Magnetic moments of Gd4Ir9Ge5 (R-3m)

The starting structure is that of Y4Rh9Si5 (R-3m), with Y replaced by Gd, Rh replaced by Ir, and Si replaced by Ge.

Method
VASP relaxed the atoms and the lattice in PBE+U, with PBE PAW potentials (Ge_d, Gd, Ir), a 520 eV cutoff, Gaussian smearing of 0.1 eV, U = 6 eV on Gd f and 6×6×6 k-points along the computed cell's own vectors. The spins are collinear and spin–orbit coupling is left out, so no moment has an orbital part. An atom's moment is the part within a sphere round it, so the atoms' moments needn't add up to the cell's. In a test, a search of spin orders like the one below ended with antiparallel spins for three in four known antiferromagnets, and with parallel ones for seven in eight ferromagnets.

Computing times, on virtual CPUs of a shared server
Method | k-points | Work | Runs | Total CPU time
PBE+U (VASP) | 6×6×6 | 1 cell of 18 atoms, relaxed | 4 | 19 h
A total includes any relaxation, mostly from another method's geometry, and further runs for band edges, spin states, other properties or references, whose cells and meshes can differ.

The PBE+U formation energy is against the pure elements, each relaxed by the same method, and has no fitted corrections. In a test on known compounds, such values lay typically 0.05 eV per atom from measured enthalpies, and over 0.18 in one case of ten. It doesn't show whether the crystal is stable against other compounds.

Structure
The crystal is trigonal (R-3m). Its 18-atom cell in POSCAR format:
Gd4Ir9Ge5
1.0
-5.5984 0 0
2.7992 -4.8484 0
2.7992 1.6161 11.809
Ge Gd Ir
5 4 9
Direct
0.4434 0.7217 0.165
0 0.5 0.5
0.2223 0.6111 0.8334
0.5566 0.2783 0.835
0.7777 0.3889 0.1666
0.1001 0.0501 0.1502
0.2952 0.1476 0.4428
0.7048 0.8524 0.5572
0.8999 0.9499 0.8498
0.7769 0.3884 0.6711
0.7173 0.1057 0.3289
0.5 0.5 0
0.7173 0.6116 0.3289
0 0.5 0
0.2827 0.8943 0.6711
0.5 0 0
0.2231 0.6116 0.3289
0.2827 0.3884 0.6711

Spin moments in μB, in the same order of atoms:
PBE+U: −0.01 −0.01 0.00 −0.01 0.00 6.90 6.90 6.90 6.90 −0.05 −0.05 −0.04 −0.05 −0.04 −0.05 −0.04 −0.05 −0.05

Results
Net spin moment of the 18-atom cell: PBE+U gives 28.36 μB
Formation energy: PBE+U gives −0.690 eV/atom
Volume: PBE+U gives 17.81 Å³ per atom

In PBE+U the state given has parallel spins, and no gap or one of under 0.1 eV. Its spins started with sizes of 7 μB on Gd. The crystal was first relaxed from a start with parallel spins, and two other patterns of signs were then tried at that geometry. The first state is the one given. The nearest other had antiparallel spins that don't cancel, with a net moment of 14.21 μB for this cell, and lay 2 meV per atom of Gd above it. So small a difference leaves the true order open. The relaxation kept the symmetry of the atoms and their starting spins. Any distortions of under 0.02 Å were then averaged out.